Relaxed structures: Fe2As

In Fe2As, one Fe atom in 16 (12-fold site) was replaced by Mn, Ni or Pt. All runs used one cell of 24 atoms, in which the atoms and the lattice relaxed.

Fe2As (P4/nmm), spin-polarized, relaxed in r2SCAN:
{"group": "P4/nmm", "origin": 2, "cell": {"a": 3.804, "c": 5.8}, "sites": [["As", "2c", 0.25, 0.25, 0.716], ["Fe", "2a", 0.25, 0.75, 0], ["Fe", "2c", 0.25, 0.25, 0.2805]]}

Mn substituting for Fe (12-fold site) in Fe2As (P4/nmm), 1 in 16, spin-polarized, relaxed in r2SCAN:
{"group": "I-4m2", "cell": {"a": 7.536, "c": 11.782}, "sites": [["As", "8i", 0, 0.2481, 0.8575], ["As", "8i", 0, 0.2481, 0.3576], ["Fe", "2b", 0, 0, 0.5], ["Fe", "4f", 0, 0.5, 0.501], ["Fe", "8g", 0.2485, 0.2485, 0.5], ["Fe", "8i", 0, 0.2523, 0.6445], ["Fe", "8i", 0, 0.2567, 0.1458], ["Mn", "2a", 0, 0, 0]]}

Ni substituting for Fe (12-fold site) in Fe2As (P4/nmm), 1 in 16, spin-polarized, relaxed in r2SCAN:
{"group": "I-4m2", "cell": {"a": 7.568, "c": 11.618}, "sites": [["As", "8i", 0, 0.2445, 0.8594], ["As", "8i", 0, 0.2476, 0.361], ["Fe", "2b", 0, 0, 0.5], ["Fe", "4f", 0, 0.5, 0.5028], ["Fe", "8g", 0.2458, 0.2458, 0], ["Fe", "8i", 0, 0.2496, 0.6415], ["Fe", "8i", 0, 0.264, 0.1455], ["Ni", "2a", 0, 0, 0]]}

Pt substituting for Fe (12-fold site) in Fe2As (P4/nmm), 1 in 16, spin-polarized, relaxed in r2SCAN:
{"group": "I-4m2", "cell": {"a": 7.699, "c": 11.571}, "sites": [["As", "8i", 0, 0.2474, 0.3615], ["As", "8i", 0, 0.2586, 0.8556], ["Fe", "2b", 0, 0, 0.5], ["Fe", "4f", 0, 0.5, 0.5028], ["Fe", "8g", 0.248, 0.248, 0], ["Fe", "8i", 0, 0.2464, 0.6367], ["Fe", "8i", 0, 0.2727, 0.1448], ["Pt", "2a", 0, 0, 0]]}

Pt substituting for Fe (12-fold site) in Fe2As (P4/nmm), 1 in 16, spin-polarized, relaxed in PBEsol:
{"group": "I-4m2", "cell": {"a": 7.224, "c": 11.54}, "sites": [["As", "8i", 0, 0.2526, 0.3678], ["As", "8i", 0, 0.2654, 0.8612], ["Fe", "2b", 0, 0, 0.5], ["Fe", "4f", 0, 0.5, 0.5028], ["Fe", "8g", 0.2473, 0.2473, 0.5], ["Fe", "8i", 0, 0.2383, 0.6598], ["Fe", "8i", 0, 0.2599, 0.1646], ["Pt", "2a", 0, 0, 0]]}
